Relaxed structures: CuNiP

In CuNiP, every Cu atom was replaced by Zn, Rh or Ag. Each began in the structure of CuNiP, and the atoms and the lattice relaxed within its symmetry.

CuNiP (F-43m), relaxed in SOGGA (VASP):
{"group": "F-43m", "cell": {"a": 5.274}, "sites": [["Cu", "4b", 0, 0, 0.5], ["Ni", "4a", 0, 0, 0], ["P", "4c", 0.25, 0.25, 0.25]]}

CuNiP (F-43m), relaxed in WC (Quantum ESPRESSO):
{"group": "F-43m", "cell": {"a": 5.3}, "sites": [["Cu", "4b", 0, 0, 0.5], ["Ni", "4a", 0, 0, 0], ["P", "4c", 0.25, 0.25, 0.25]]}

CuNiP (F-43m), relaxed in LAK (VASP):
{"group": "F-43m", "cell": {"a": 5.396}, "sites": [["Cu", "4b", 0, 0, 0.5], ["Ni", "4a", 0, 0, 0], ["P", "4c", 0.25, 0.25, 0.25]]}

ZnNiP (F-43m), relaxed in PBEsol (our DFT code):
{"group": "F-43m", "cell": {"a": 5.433}, "sites": [["Ni", "4a", 0, 0, 0], ["P", "4c", 0.25, 0.25, 0.25], ["Zn", "4b", 0, 0, 0.5]]}

ZnNiP (F-43m), relaxed in WC (Quantum ESPRESSO):
{"group": "F-43m", "cell": {"a": 5.443}, "sites": [["Ni", "4a", 0, 0, 0], ["P", "4c", 0.25, 0.25, 0.25], ["Zn", "4b", 0, 0, 0.5]]}

ZnNiP (F-43m), relaxed in LAK (VASP):
{"group": "F-43m", "cell": {"a": 5.545}, "sites": [["Ni", "4a", 0, 0, 0], ["P", "4c", 0.25, 0.25, 0.25], ["Zn", "4b", 0, 0, 0.5]]}

RhNiP (F-43m), relaxed in SOGGA (VASP):
{"group": "F-43m", "cell": {"a": 5.328}, "sites": [["Ni", "4a", 0, 0, 0], ["P", "4c", 0.25, 0.25, 0.25], ["Rh", "4b", 0, 0, 0.5]]}

RhNiP (F-43m), relaxed in WC (Quantum ESPRESSO):
{"group": "F-43m", "cell": {"a": 5.361}, "sites": [["Ni", "4a", 0, 0, 0], ["P", "4c", 0.25, 0.25, 0.25], ["Rh", "4b", 0, 0, 0.5]]}

RhNiP (F-43m), relaxed in LAK (VASP):
{"group": "F-43m", "cell": {"a": 5.438}, "sites": [["Ni", "4a", 0, 0, 0], ["P", "4c", 0.25, 0.25, 0.25], ["Rh", "4b", 0, 0, 0.5]]}

AgNiP (F-43m), relaxed in WC (Quantum ESPRESSO):
{"group": "F-43m", "cell": {"a": 5.611}, "sites": [["Ag", "4b", 0, 0, 0.5], ["Ni", "4a", 0, 0, 0], ["P", "4c", 0.25, 0.25, 0.25]]}

AgNiP (F-43m), relaxed in LAK (VASP):
{"group": "F-43m", "cell": {"a": 5.755}, "sites": [["Ag", "4b", 0, 0, 0.5], ["Ni", "4a", 0, 0, 0], ["P", "4c", 0.25, 0.25, 0.25]]}

AgNiP (F-43m), held on the lattice of CuNiP, spin-polarized, relaxed in r2SCAN (our DFT code):
{"group": "F-43m", "cell": {"a": 5.317}, "sites": [["Ag", "4b", 0, 0, 0.5], ["Ni", "4a", 0, 0, 0], ["P", "4c", 0.25, 0.25, 0.25]]}

AgNiP (F-43m), held on the lattice of CuNiP, spin-polarized, relaxed in PBEsol (our DFT code):
{"group": "F-43m", "cell": {"a": 5.29}, "sites": [["Ag", "4b", 0, 0, 0.5], ["Ni", "4a", 0, 0, 0], ["P", "4c", 0.25, 0.25, 0.25]]}

AgNiP (F-43m), held on the lattice of CuNiP, spin-polarized, relaxed in WC (Quantum ESPRESSO):
{"group": "F-43m", "cell": {"a": 5.3}, "sites": [["Ag", "4b", 0, 0, 0.5], ["Ni", "4a", 0, 0, 0], ["P", "4c", 0.25, 0.25, 0.25]]}

AgNiP (F-43m), held on the lattice of CuNiP, spin-polarized, relaxed in LAK (VASP):
{"group": "F-43m", "cell": {"a": 5.396}, "sites": [["Ag", "4b", 0, 0, 0.5], ["Ni", "4a", 0, 0, 0], ["P", "4c", 0.25, 0.25, 0.25]]}
